Relaxed structures: BaPb3S4

In BaPb3S4, every S atom was replaced by Se or Te. Each began in the structure of BaPb3S4, and the atoms and the lattice relaxed within its symmetry.

BaPb3Se4 (Cmmm), relaxed in r2SCAN:
{"group": "Cmmm", "cell": {"a": 8.913, "b": 12.591, "c": 4.457}, "sites": [["Ba", "2a", 0, 0, 0], ["Pb", "2b", 0, 0.5, 0], ["Pb", "4f", 0.25, 0.25, 0.5], ["Se", "4h", 0.2401, 0.5, 0.5], ["Se", "4i", 0, 0.2551, 0]]}

BaPb3Se4 (Cmmm), relaxed in PBEsol:
{"group": "Cmmm", "cell": {"a": 8.802, "b": 12.428, "c": 4.397}, "sites": [["Ba", "2a", 0, 0, 0], ["Pb", "2b", 0, 0.5, 0], ["Pb", "4f", 0.25, 0.25, 0.5], ["Se", "4h", 0.2406, 0.5, 0.5], ["Se", "4i", 0, 0.2548, 0]]}

BaPb3Te4 (Cmmm), relaxed in PBEsol:
{"group": "Cmmm", "cell": {"a": 9.315, "b": 13.15, "c": 4.645}, "sites": [["Ba", "2a", 0, 0, 0], ["Pb", "2b", 0, 0.5, 0], ["Pb", "4f", 0.25, 0.25, 0.5], ["Te", "4h", 0.2375, 0.5, 0.5], ["Te", "4i", 0, 0.2566, 0]]}

BaPb3Se4 (Cmmm), held on the lattice of BaPb3S4, relaxed in r2SCAN:
{"group": "Cmmm", "cell": {"a": 8.614, "b": 12.17, "c": 4.31}, "sites": [["Ba", "2a", 0, 0, 0], ["Pb", "2b", 0, 0.5, 0], ["Pb", "4f", 0.25, 0.25, 0.5], ["Se", "4h", 0.2401, 0.5, 0.5], ["Se", "4i", 0, 0.255, 0]]}

BaPb3Se4 (Cmmm), held on the lattice of BaPb3S4, relaxed in PBEsol:
{"group": "Cmmm", "cell": {"a": 8.508, "b": 12.014, "c": 4.254}, "sites": [["Ba", "2a", 0, 0, 0], ["Pb", "2b", 0, 0.5, 0], ["Pb", "4f", 0.25, 0.25, 0.5], ["Se", "4h", 0.2407, 0.5, 0.5], ["Se", "4i", 0, 0.2547, 0]]}
